Relaxed structures: CsK2Au3Sb2

One point defect at a time was put into CsK2Au3Sb2: K vacancy; Cs-on-K antisite. The perfect cell has 32 atoms. Its lattice was held, and the atoms relaxed.

CsK2Au3Sb2 (R-3m), relaxed in r2SCAN (VASP):
{"group": "R-3m", "cell": {"a": 6.422, "c": 21.811}, "sites": [["Au", "9d", 0, 0.5, 0.5], ["Cs", "3a", 0, 0, 0], ["K", "6c", 0, 0, 0.4201], ["Sb", "6c", 0, 0, 0.2545]]}

CsK2Au3Sb2 (R-3m), relaxed in PBEsol (VASP):
{"group": "R-3m", "cell": {"a": 6.276, "c": 21.758}, "sites": [["Au", "9d", 0, 0.5, 0.5], ["Cs", "3a", 0, 0, 0], ["K", "6c", 0, 0, 0.4199], ["Sb", "6c", 0, 0, 0.256]]}

A neutral K vacancy in CsK2Au3Sb2 (R-3m), 32-atom cell, relaxed in r2SCAN (VASP):
{"group": "R3m", "cell": {"a": 12.845, "c": 21.811}, "sites": [["Au", "9b", 0.0866, 0.1731, 0.6722], ["Au", "9b", 0.168, 0.084, 0.3339], ["Au", "18c", 0.0007, 0.2681, 0.0025], ["Cs", "3a", 0, 0, 0.5031], ["Cs", "9b", 0.167, 0.3341, 0.8358], ["K", "3a", 0, 0, 0.0033], ["K", "9b", 0.0009, 0.5004, 0.9213], ["K", "9b", 0.1669, 0.3338, 0.4172], ["Sb", "3a", 0, 0, 0.2474], ["Sb", "3a", 0, 0, 0.7553], ["Sb", "9b", 0.0004, 0.5002, 0.7564], ["Sb", "9b", 0.1684, 0.3367, 0.5819]]}

A neutral K vacancy in CsK2Au3Sb2 (R-3m), 32-atom cell, relaxed in PBEsol (VASP):
{"group": "R3m", "cell": {"a": 12.552, "c": 21.758}, "sites": [["Au", "9b", 0.0852, 0.1703, 0.6709], ["Au", "9b", 0.1657, 0.0829, 0.3346], ["Au", "18c", 0.0015, 0.2693, 0.0022], ["Cs", "3a", 0, 0, 0.5031], ["Cs", "9b", 0, 0.5, 0.5025], ["K", "3a", 0, 0, 0.0059], ["K", "9b", 0.0003, 0.5001, 0.9209], ["K", "9b", 0.167, 0.3339, 0.4175], ["Sb", "3a", 0, 0, 0.2451], ["Sb", "3a", 0, 0, 0.7576], ["Sb", "9b", 0.0004, 0.5002, 0.7579], ["Sb", "9b", 0.1687, 0.3374, 0.5806]]}

A neutral Cs-on-K antisite in CsK2Au3Sb2 (R-3m), 32-atom cell, relaxed in r2SCAN (VASP):
{"group": "R3m", "cell": {"a": 12.845, "c": 21.811}, "sites": [["Au", "9b", 0.0791, 0.1581, 0.6657], ["Au", "9b", 0.1719, 0.086, 0.3319], ["Au", "18c", 0.0809, 0.4053, 0.6683], ["Cs", "3a", 0, 0, 0.4946], ["Cs", "3a", 0, 0, 0.9239], ["Cs", "9b", 0.0023, 0.5011, 0.5017], ["K", "3a", 0, 0, 0.0843], ["K", "9b", 0.1667, 0.3334, 0.4127], ["K", "9b", 0.1667, 0.3334, 0.2519], ["Sb", "3a", 0, 0, 0.2475], ["Sb", "3a", 0, 0, 0.7578], ["Sb", "9b", 0.0063, 0.5032, 0.7524], ["Sb", "9b", 0.0113, 0.5057, 0.2444]]}

A neutral Cs-on-K antisite in CsK2Au3Sb2 (R-3m), 32-atom cell, relaxed in PBEsol (VASP):
{"group": "R3m", "cell": {"a": 12.552, "c": 21.758}, "sites": [["Au", "9b", 0.0795, 0.1591, 0.6656], ["Au", "9b", 0.1711, 0.0855, 0.332], ["Au", "18c", 0.0812, 0.4064, 0.6684], ["Cs", "3a", 0, 0, 0.4955], ["Cs", "3a", 0, 0, 0.9222], ["Cs", "9b", 0.002, 0.501, 0.5017], ["K", "3a", 0, 0, 0.083], ["K", "9b", 0.0001, 0.5, 0.9188], ["K", "9b", 0.1667, 0.3334, 0.4131], ["Sb", "3a", 0, 0, 0.2453], ["Sb", "3a", 0, 0, 0.7587], ["Sb", "9b", 0.0051, 0.5025, 0.7542], ["Sb", "9b", 0.0097, 0.5048, 0.243]]}
